NbW3CoNi3Ge4 (Pm)

This crystal was derived from NbNiGe (Pnma) by replacing 75% of the Nb by W in an ordered pattern, then replacing 25% of the Ni by Co in an ordered pattern.

Structure relaxed by r2SCAN in our DFT code. Relaxed separately: the hybrid HSE06 (our DFT code) and PBEsol (our DFT code).

Computing times, on virtual CPUs of a shared AMD EPYC server
Method | k-points | One run
r2SCAN (our DFT code) | 5×9×5 | 3.9 min on 1 CPU
r2SCAN (VASP) | 5×9×5 | not given
PBEsol (our DFT code) | 5×9×5 | 2.4 min on 1 CPU
r2SCAN+rVV10 (our DFT code) | 5×9×5 | 2.4 min on 1 CPU
HSE06 (our DFT code) | 5×9×5 | 4.3 min on 12 CPUs
One run is the wall time to compute the 12-atom cell from scratch, at fixed geometry with those k-points, plus any analysis of its bands, orbitals and charges, which differs between methods.

The properties listed below are for a state with no moment on Co or Ni. HSE06 tends to make a metal's bands too wide and its moments too large, so a GGA is often nearer to measurement. The density of states is a broadened average over interpolated bands, and can be 20% or more from the value at the Fermi level itself.

Method | Formation energy (eV/atom) | Volume per atom (Å³) | Density of states within 0.4 eV of E_F (states/eV per atom)
r2SCAN | −0.113 | 13.54 | 0.51
HSE06 | −0.117 | 13.45 | 0.35
PBEsol | −0.213 | 13.37 | 0.57

It has no band gap in r2SCAN, and the states at the Fermi level are mainly W d and Ni d. It has none in HSE06 either.

At 0 K, the machine-learned potential SevenNet-0 finds no imaginary vibration in a supercell of 48 atoms. Its r2SCAN energy of mixing from NbW3Ni4Ge4 and NbW3Co4Ge4 in the Pm structure is +7 meV/atom.

data_NbW3CoNi3Ge4
_symmetry_space_group_name_H-M 'Pm'
_symmetry_Int_Tables_number 6
_cell_length_a 6.234
_cell_length_b 3.624
_cell_length_c 7.189
_cell_angle_alpha 90
_cell_angle_beta 90.8
_cell_angle_gamma 90
loop_
_atom_site_label
_atom_site_fract_x
_atom_site_fract_y
_atom_site_fract_z
Co1 0.6608 0 0.0678
Ni1 0.3424 0.5 0.9272
Ni2 0.8341 0.5 0.5734
Ni3 0.1639 0 0.4279
Ge1 0.787 0 0.3757
Ge2 0.2064 0.5 0.6247
Ge3 0.7099 0.5 0.8746
Ge4 0.296 0 0.1234
W1 0.5186 0 0.6559
W2 0.48 0.5 0.3466
Nb1 0.9807 0.5 0.1622
W3 0.0204 0 0.8404